Computed properties of InAl2Sn (Fm-3m)

This crystal was built from InGa2Sn (Fm-3m) by replacing Ga by Al.

Method
r2SCAN: meta-GGA DFT (our DFT code), gave the structure
HSE06: hybrid DFT (our DFT code), relaxed for itself

Computing times, on virtual CPUs of a shared AMD EPYC server
Method | k-points | One run
r2SCAN (our DFT code) | 9×9×9 | 17 s on 1 CPU
MS-PBEl (VASP) | 9×9×9 | not given
LAK (VASP) | 9×9×9 | not given
HSE06 (our DFT code) | 7×7×7 | 23 s on 2 CPUs
One run is the wall time to compute the 4-atom cell from scratch, at fixed geometry with those k-points, plus any analysis of its bands, orbitals and charges, which differs between methods.

A machine-learned potential finds that this structure, once disturbed, distorts and gains at least 31 meV per atom. The plasma energy is the unscreened one, from the bands' slopes on the Fermi surface, which was sampled on a fine grid of its own, and not on the k-mesh. It is not the plasmon's energy, which is shifted by transitions between bands. Among metals that have been measured, Drude fits to optical data mostly come within 10% of such values for simple and noble metals. They are up to about 40% lower for transition metals and their compounds, and lower still for strongly correlated ones. The product ρλ of resistivity and mean free path follows from the Fermi surface alone, which was sampled on a fine grid of its own, and not on the k-mesh. It assumes one mean free path λ for all electrons, and gives neither ρ nor λ by itself. The smaller it is, the less resistivity a thin film's or wire's surfaces add. As a guide to real films it is rough: among metals that have been measured, fits to resistivity against thickness match it for some, and are larger for most, at times tenfold. HSE06 tends to make a metal's bands too wide and its moments too large, so a GGA is often nearer to measurement.

Properties
Property | Method and value
Formation energy (eV/atom) | r2SCAN gives 0.290, HSE06 gives 0.247
Volume per atom (Å³) | r2SCAN gives 21.89, HSE06 gives 22.15
Drude plasma energy (mean over directions), in eV | r2SCAN gives 12.14
Resistivity times mean free path, ρλ (mean over directions), in 10⁻¹⁶ Ω m² | r2SCAN gives 5.54

It has no band gap in r2SCAN. It has none in HSE06 either.

Stability
At 0 K, PBEsol in our DFT code finds almost no stiffness against one strain. In r2SCAN it is unstable against its elements.

Structure
The crystal is cubic (Fm-3m). Its primitive cell in extended XYZ format, in Å:
4
Lattice="0 3.5243 3.5243 3.5243 0 3.5243 3.5243 3.5243 0" pbc="T T T"
Al 1.762 1.762 1.762
Al 5.286 5.286 5.286
In 0 0 0
Sn 3.524 3.524 3.524